Crystal record: FeCo5Cd2 (I4/mmm)

This crystal was modelled from FeCo5Zn2 (I4/mmm) by replacing Zn by Cd.

Structure relaxed by PBEsol in the program VASP. Relaxed separately: the machine-learned potential MACE-MPA-0 and r2SCAN (VASP).

Computing times, on virtual CPUs of a shared Intel Xeon server
Method | k-points | One run
PBEsol (VASP) | 9×9×9 | not given
r2SCAN (VASP) | 9×9×9 | not given
MACE-MPA-0 | n/a | under 1 s on 1 CPU
PBEsol+DMFT (w2dynamics) | 10×10×10 | 14 min on 8 CPUs
One run is the wall time to compute the 8-atom cell from scratch, at fixed geometry with those k-points, plus any analysis of its bands, orbitals and charges, which differs between methods. DMFT's k-points and times are for primitive cells, which can have fewer atoms, and one run covers its bands and all the iterations of its loop.

The anisotropy is the energy with the spins across an axis, as a mean over such directions, less that with them along it. Here that axis is the crystal's main axis of symmetry. It is the spin-orbit part alone, with no dipolar or shape energy, for a perfectly ordered crystal at 0 K, from the magnetic force theorem on a finer k-mesh than the one listed (in the first method, 16×16×16). In tests on 17 metals, PBEsol gave the measured sign for 16, but came within a factor of two for only 10. Bulk FeCo5Cd2 was computed with parallel spins. At its relaxed geometry under PBEsol, one antiparallel start ends about 185 meV per magnetic atom higher, and no other order was tried.

The crystal is tetragonal (I4/mmm). Its primitive cell in extended XYZ format, in Å:
8
Lattice="0 -3.9837 0 -3.9837 0 0 1.9918 -1.9918 -6.3683" pbc="T T T"
Fe 0 0 0
Co -1.992 -1.992 0
Co -1.992 -3.984 -5.057
Co 0 -1.992 -1.311
Co 0 -1.992 -5.057
Co -1.992 -3.984 -1.311
Cd -1.992 -1.992 -3.185
Cd 0 -3.984 -3.183

Method | Formation energy (eV/atom) | Spin moment per atom (μB) | Volume per atom (Å³) | Magnetocrystalline anisotropy (positive for an easy axis), in meV/atom
PBEsol | 0.181 | 1.23 | 12.63 | −0.087
MACE-MPA-0 | 0.175 | n/a | 13.51 | n/a
r2SCAN | 0.117 | 1.40 | 13.17 | n/a

It has no band gap in PBEsol, and the states at the Fermi level are mainly Co d. Dynamical mean-field theory (PBEsol+DMFT in w2dynamics; U = 7.3 eV and J = 0.88 eV on Co d; U = 6.6 eV and J = 0.82 eV on Fe d) describes the paramagnet at 600 K. Such results depend on U and J. The paramagnet is a metal whose carriers scatter off the localised d electrons of Fe, so no mass enhancement is given. It has unscreened d moments of up to 2.2 μB.

At 0 K, MACE-MPA-0 finds it unstable, with imaginary vibration in a supercell of 32 atoms (down to 46i cm⁻¹). In PBEsol it is unstable against its elements.